Relaxed structures: Li2Pt5Zn5

Biaxial strain was applied to Li2Pt5Zn5 in the (001) plane. Positive strain is tensile. Indices refer to the conventional cell of the ordered crystal (Cmm2). The atoms and the rest of the lattice relaxed, so that the only stress is the imposed one.

Li2Pt5Zn5 (Cmm2), -0.5% biaxial strain in the (001) plane, relaxed in PBEsol (VASP):
{"group": "Cmm2", "cell": {"a": 5.312, "b": 8.456, "c": 8.721}, "sites": [["Li", "2a", 0, 0, 0.0246], ["Li", "2a", 0, 0, 0.4022], ["Pt", "2b", 0, 0.5, 0.746], ["Pt", "4c", 0.25, 0.25, 0.271], ["Pt", "4e", 0, 0.3127, 0.0052], ["Zn", "2b", 0, 0.5, 0.2347], ["Zn", "4c", 0.25, 0.25, 0.763], ["Zn", "4e", 0, 0.3345, 0.5071]]}

Li2Pt5Zn5 (Cmm2), -1% biaxial strain in the (001) plane, relaxed in PBEsol (VASP):
{"group": "Cmm2", "cell": {"a": 5.286, "b": 8.413, "c": 8.752}, "sites": [["Li", "2a", 0, 0, 0.5971], ["Li", "2a", 0, 0, 0.9739], ["Pt", "2b", 0, 0.5, 0.2551], ["Pt", "4c", 0.25, 0.25, 0.7294], ["Pt", "4e", 0, 0.3142, 0.9951], ["Zn", "2b", 0, 0.5, 0.765], ["Zn", "4c", 0.25, 0.25, 0.2368], ["Zn", "4e", 0, 0.3342, 0.4932]]}

Li2Pt5Zn5 (Cmm2), -1.5% biaxial strain in the (001) plane, relaxed in PBEsol (VASP):
{"group": "Cmm2", "cell": {"a": 5.259, "b": 8.371, "c": 8.784}, "sites": [["Li", "2a", 0, 0, 0.0274], ["Li", "2a", 0, 0, 0.4036], ["Pt", "2b", 0, 0.5, 0.7438], ["Pt", "4c", 0.25, 0.25, 0.2704], ["Pt", "4e", 0, 0.3156, 0.0046], ["Zn", "2b", 0, 0.5, 0.2352], ["Zn", "4c", 0.25, 0.25, 0.7634], ["Zn", "4e", 0, 0.3339, 0.5066]]}

Li2Pt5Zn5 (Cmm2), -1.5% biaxial strain in the (001) plane, other dimensions held, relaxed in PBEsol (VASP):
{"group": "Cmm2", "cell": {"a": 5.259, "b": 8.371, "c": 8.688}, "sites": [["Li", "2a", 0, 0, 0.0255], ["Li", "2a", 0, 0, 0.4066], ["Pt", "2b", 0, 0.5, 0.7455], ["Pt", "4c", 0.25, 0.25, 0.2709], ["Pt", "4e", 0, 0.3134, 0.0044], ["Zn", "2b", 0, 0.5, 0.2353], ["Zn", "4c", 0.25, 0.25, 0.7611], ["Zn", "4e", 0, 0.3341, 0.5072]]}
